Relaxed structures: BiFeO3

Biaxial strain was applied to BiFeO3 in the (10-10) plane. Positive strain is tensile. The atoms and the rest of the lattice relaxed, so that the only stress is the imposed one.

BiFeO3 (R3c), -2% biaxial strain in the (10-10) plane, spin-polarized, relaxed in HSE06:
{"group": "Cc", "cell": {"a": 9.823, "b": 5.466, "c": 5.528, "beta": 123.98}, "sites": [["Bi", "4a", 0.2456, 0.2474, 0.4898], ["Fe", "4a", 0.0235, 0.2529, 0.7127], ["O", "4a", 0.028, 0.0498, 0.4017], ["O", "4a", 0.0855, 0.4759, 0.0333], ["O", "4a", 0.2917, 0.1851, 0.9384]]}

BiFeO3 (R3c), -2% biaxial strain in the (10-10) plane, spin-polarized, relaxed in PBEsol:
{"group": "Cc", "cell": {"a": 9.582, "b": 5.433, "c": 5.458, "beta": 123.25}, "sites": [["Bi", "4a", 0.2453, 0.2495, 0.511], ["Fe", "4a", 0.4765, 0.2515, 0.2829], ["O", "4a", 0.2106, 0.1786, 0.0615], ["O", "4a", 0.4136, 0.4718, 0.9617], ["O", "4a", 0.4798, 0.0537, 0.6072]]}

BiFeO3 (R3c), -2% biaxial strain in the (10-10) plane, spin-polarized, relaxed in r2SCAN:
{"group": "Cc", "cell": {"a": 9.735, "b": 5.466, "c": 5.516, "beta": 123.67}, "sites": [["Bi", "4a", 0.2507, 0.248, 0.5113], ["Fe", "4a", 0.4763, 0.2523, 0.2855], ["O", "4a", 0.2095, 0.1826, 0.0615], ["O", "4a", 0.4143, 0.4735, 0.9642], ["O", "4a", 0.475, 0.0516, 0.6018]]}

BiFeO3 (R3c), -2% biaxial strain in the (10-10) plane, spin-polarized, relaxed in r2SCAN+rVV10:
{"group": "Cc", "cell": {"a": 9.63, "b": 5.448, "c": 5.489, "beta": 123.48}, "sites": [["Bi", "4a", 0.252, 0.2486, 0.488], ["Fe", "4a", 0.0243, 0.2517, 0.7159], ["O", "4a", 0.023, 0.0529, 0.3965], ["O", "4a", 0.0856, 0.4726, 0.0374], ["O", "4a", 0.2892, 0.1815, 0.938]]}

BiFeO3 (R3c), -1% biaxial strain in the (10-10) plane, spin-polarized, relaxed in HSE06:
{"group": "Cc", "cell": {"a": 9.756, "b": 5.522, "c": 5.592, "beta": 124.43}, "sites": [["Bi", "4a", 0.246, 0.2517, 0.4962], ["Fe", "4a", 0.0263, 0.2483, 0.836], ["O", "4a", 0.0255, 0.4528, 0.1513], ["O", "4a", 0.0855, 0.0204, 0.6429], ["O", "4a", 0.291, 0.3139, 0.1462]]}

BiFeO3 (R3c), -1% biaxial strain in the (10-10) plane, spin-polarized, relaxed in PBEsol:
{"group": "Cc", "cell": {"a": 9.613, "b": 5.488, "c": 5.51, "beta": 124.39}, "sites": [["Bi", "4a", 0.2545, 0.2495, 0.4924], ["Fe", "4a", 0.0255, 0.2508, 0.7196], ["O", "4a", 0.0179, 0.0515, 0.3908], ["O", "4a", 0.0873, 0.4743, 0.036], ["O", "4a", 0.2891, 0.1779, 0.9369]]}

BiFeO3 (R3c), -1% biaxial strain in the (10-10) plane, spin-polarized, relaxed in r2SCAN:
{"group": "Cc", "cell": {"a": 9.76, "b": 5.522, "c": 5.572, "beta": 124.8}, "sites": [["Bi", "4a", 0.2496, 0.2514, 0.5053], ["Fe", "4a", 0.0261, 0.2487, 0.8344], ["O", "4a", 0.0223, 0.4508, 0.1487], ["O", "4a", 0.0861, 0.0231, 0.6403], ["O", "4a", 0.29, 0.3174, 0.1438]]}

BiFeO3 (R3c), -1% biaxial strain in the (10-10) plane, spin-polarized, relaxed in r2SCAN+rVV10:
{"group": "Cc", "cell": {"a": 9.664, "b": 5.503, "c": 5.539, "beta": 124.59}, "sites": [["Bi", "4a", 0.2522, 0.249, 0.4926], ["Fe", "4a", 0.0264, 0.251, 0.7186], ["O", "4a", 0.0206, 0.0503, 0.3947], ["O", "4a", 0.0861, 0.476, 0.0338], ["O", "4a", 0.2889, 0.1814, 0.9361]]}

BiFeO3 (R3c), +1% biaxial strain in the (10-10) plane, spin-polarized, relaxed in HSE06:
{"group": "Cc", "cell": {"a": 9.584, "b": 5.634, "c": 5.742, "beta": 124.97}, "sites": [["Bi", "4a", 0.2515, 0.2475, 0.5131], ["Fe", "4a", 0.4687, 0.2521, 0.163], ["O", "4a", 0.2103, 0.3094, 0.8499], ["O", "4a", 0.4158, 0.0148, 0.3463], ["O", "4a", 0.4794, 0.4577, 0.8552]]}

BiFeO3 (R3c), +1% biaxial strain in the (10-10) plane, spin-polarized, relaxed in PBEsol:
{"group": "Cc", "cell": {"a": 9.507, "b": 5.599, "c": 5.616, "beta": 125.1}, "sites": [["Bi", "4a", 0.2537, 0.2493, 0.5083], ["Fe", "4a", 0.0295, 0.251, 0.8333], ["O", "4a", 0.0137, 0.4535, 0.1404], ["O", "4a", 0.0884, 0.021, 0.6467], ["O", "4a", 0.2888, 0.3219, 0.1439]]}

BiFeO3 (R3c), +1% biaxial strain in the (10-10) plane, spin-polarized, relaxed in r2SCAN:
{"group": "Cc", "cell": {"a": 9.575, "b": 5.633, "c": 5.699, "beta": 125.01}, "sites": [["Bi", "4a", 0.2511, 0.248, 0.4965], ["Fe", "4a", 0.0306, 0.2516, 0.8358], ["O", "4a", 0.0172, 0.4561, 0.1421], ["O", "4a", 0.086, 0.0171, 0.6506], ["O", "4a", 0.2892, 0.315, 0.1475]]}

BiFeO3 (R3c), +1% biaxial strain in the (10-10) plane, spin-polarized, relaxed in r2SCAN+rVV10:
10
Lattice="2.8073 -4.613 1.5602 -2.8073 -4.613 1.5603 0 -4.6447 -3.2107" pbc="T T T"
Bi -0.008 -4.659 -3.192
O 1.305 -7.634 -2.083
O -1.151 -5.279 -1.124
O 1.502 -5.313 -0.477
Fe 0.007 -10.799 -0.054
O -2.429 -7.608 -0.143
Bi 0.009 -6.949 -0.027
Fe -0.007 -3.864 -0.008
O -0.378 -5.285 1.463
O 1.151 -7.57 2.041

BiFeO3 (R3c), +2% biaxial strain in the (10-10) plane, spin-polarized, relaxed in HSE06:
10
Lattice="2.8448 -4.7184 1.4869 -2.8447 -4.7184 1.4866 -0.0002 -4.8229 -3.2739" pbc="T T T"
O 1.346 -7.934 -2.26
Bi 2.811 -9.462 -1.727
O -1.195 -5.447 -1.185
O 1.498 -5.523 -0.623
O -2.524 -7.858 -0.277
Fe 0.027 -11.102 -0.19
Bi 0.035 -7.05 -0.091
Fe -0.027 -3.972 -0.04
O -0.321 -5.446 1.361
O 1.195 -7.754 1.939

BiFeO3 (R3c), +2% biaxial strain in the (10-10) plane, spin-polarized, relaxed in PBEsol:
{"group": "Cc", "cell": {"a": 9.425, "b": 5.655, "c": 5.672, "beta": 125.11}, "sites": [["Bi", "4a", 0.2467, 0.2481, 0.4961], ["Fe", "4a", 0.4686, 0.2522, 0.1662], ["O", "4a", 0.2112, 0.3207, 0.8546], ["O", "4a", 0.4115, 0.0191, 0.3493], ["O", "4a", 0.4877, 0.456, 0.8612]]}

BiFeO3 (R3c), +2% biaxial strain in the (10-10) plane, spin-polarized, relaxed in r2SCAN:
{"group": "Cc", "cell": {"a": 9.506, "b": 5.689, "c": 5.771, "beta": 125.26}, "sites": [["Bi", "4a", 0.2477, 0.2453, 0.5076], ["Fe", "4a", 0.4674, 0.2534, 0.1644], ["O", "4a", 0.211, 0.3125, 0.8503], ["O", "4a", 0.4147, 0.015, 0.3441], ["O", "4a", 0.485, 0.4589, 0.861]]}

BiFeO3 (R3c), +2% biaxial strain in the (10-10) plane, spin-polarized, relaxed in r2SCAN+rVV10:
10
Lattice="2.8352 -4.6485 1.5181 -2.8351 -4.6485 1.5178 -0.0001 -4.7107 -3.2156" pbc="T T T"
Bi -0.018 -4.705 -3.18
O 1.331 -7.745 -2.134
O -1.178 -5.326 -1.159
O 1.502 -5.391 -0.525
O -2.463 -7.693 -0.198
Fe 0.015 -10.906 -0.107
Bi 0.02 -6.998 -0.056
Fe -0.015 -3.902 -0.017
O -0.373 -5.337 1.411
O 1.177 -7.619 1.967

BiFeO3 (R3c), +2% biaxial strain in the (10-10) plane, other dimensions held, spin-polarized, relaxed in HSE06:
10
Lattice="2.8448 -4.7527 1.6102 -2.8448 -4.7527 1.6102 0 -4.7527 -3.2204" pbc="T T T"
O 1.355 -7.867 -2.119
O -1.194 -5.472 -1.029
O 1.491 -5.489 -0.51
O -2.543 -7.849 -0.084
Bi -0.005 -14.155 -0.001
Fe 0.008 -11.103 0.012
Bi 0.004 -7.026 0
Fe -0.008 -3.974 0.012
O -0.301 -5.474 1.525
O 1.194 -7.849 2.192

BiFeO3 (R3c), +2% biaxial strain in the (10-10) plane, other dimensions held, spin-polarized, relaxed in PBEsol:
{"group": "Cc", "cell": {"a": 9.602, "b": 5.655, "c": 5.637, "beta": 124.6}, "sites": [["Bi", "4a", 0.2498, 0.2497, 0.4998], ["Fe", "4a", 0.4714, 0.2511, 0.1675], ["O", "4a", 0.2096, 0.3204, 0.8544], ["O", "4a", 0.4113, 0.0209, 0.3508], ["O", "4a", 0.4837, 0.4531, 0.8549]]}

BiFeO3 (R3c), +2% biaxial strain in the (10-10) plane, other dimensions held, spin-polarized, relaxed in r2SCAN:
10
Lattice="2.8445 -4.7146 1.6101 -2.8445 -4.7146 1.6101 0 -4.7146 -3.2201" pbc="T T T"
O 1.334 -7.793 -2.086
O -1.177 -5.413 -1.065
O 1.511 -5.435 -0.477
O -2.502 -7.774 -0.083
Bi -0.005 -14.086 0.003
Fe 0.008 -11.008 0.012
Bi 0.004 -7.014 0.003
Fe -0.008 -3.936 0.012
O -0.342 -5.418 1.527
O 1.177 -7.771 2.155

BiFeO3 (R3c), +2% biaxial strain in the (10-10) plane, other dimensions held, spin-polarized, relaxed in r2SCAN+rVV10:
{"group": "Cc", "cell": {"a": 9.629, "b": 5.67, "c": 5.666, "beta": 124.5}, "sites": [["Bi", "4a", 0.2514, 0.2493, 0.5056], ["Fe", "4a", 0.4705, 0.2512, 0.1651], ["O", "4a", 0.2098, 0.3137, 0.8531], ["O", "4a", 0.414, 0.0165, 0.3495], ["O", "4a", 0.48, 0.4553, 0.8541]]}
